Computed properties of Ta2RuAlN2 (P4/nmm)

This crystal was modelled from Ta2MoAlN2 (P4/nmm; itself made from TaMoN by substitution) by replacing Mo by Ru.

The geometry is from PBEsol (420 eV cutoff) under symmetry constraints. Values from the hybrid HSE06, the machine-learned potential PET-MAD-S 1.6 and r2SCAN follow a separate relaxation.

Computing times, on virtual CPUs of a shared Intel Xeon server
Method | k-points | One run
PBEsol | 11×11×2 | 61 s on 1 CPU
r2SCAN | 11×11×2 | 61 s on 1 CPU
HSE06 | 10×10×2 | 2.8 min on 4 CPUs
HSE03 | 10×10×2 | 2.7 min on 4 CPUs
PET-MAD-S 1.6 | n/a | under 1 s on 1 CPU
One run is the wall time to compute the 12-atom cell from scratch, at fixed geometry with those k-points, plus any analysis of its bands, orbitals and charges, which differs between methods.

A machine-learned potential finds that this structure, once disturbed, distorts and gains at least 14 meV per atom. HSE06 tends to make a metal's bands too wide and its moments too large, so a GGA is often nearer to measurement. The density of states is a broadened average over interpolated bands, and can be 20% or more from the value at the Fermi level itself.

Tetragonal, P4/nmm (No. 129, origin choice 1), with a = 2.947 Å, c = 17.186 Å
N 2c (0, 1/2, 0.2170), 2c (1/2, 0, 0.3255)
Al 2c (0, 1/2, 0.0618)
Ru 2c (1/2, 0, 0.4485)
Ta 2c (0, 1/2, 0.3437), 2c (1/2, 0, 0.1838)

Property | PBEsol | HSE06 | PET-MAD-S 1.6 | r2SCAN
Formation energy (eV/atom) | −0.706 | −0.703 | −0.738 | −0.712
Volume per atom (Å³) | 12.44 | 12.50 | 12.60 | 12.58
Bulk modulus (GPa) | 222 | n/a | n/a | n/a
Density of states within 0.4 eV of E_F (states/eV per atom) | 0.47 | 0.27 | n/a | 0.42
Shear modulus (GPa) | 65 | n/a | n/a | n/a
Highest phonon at Γ (cm⁻¹) | 625 | n/a | 619 | n/a

It has no band gap in PBEsol, and the states at the Fermi level are mainly Ru d and Ta d. It has none in HSE06 or HSE03 either.

At 0 K, PBEsol finds no imaginary vibration at the zone centre, though PET-MAD-S 1.6 finds it unstable, with imaginary vibration at the zone centre (down to 35i cm⁻¹).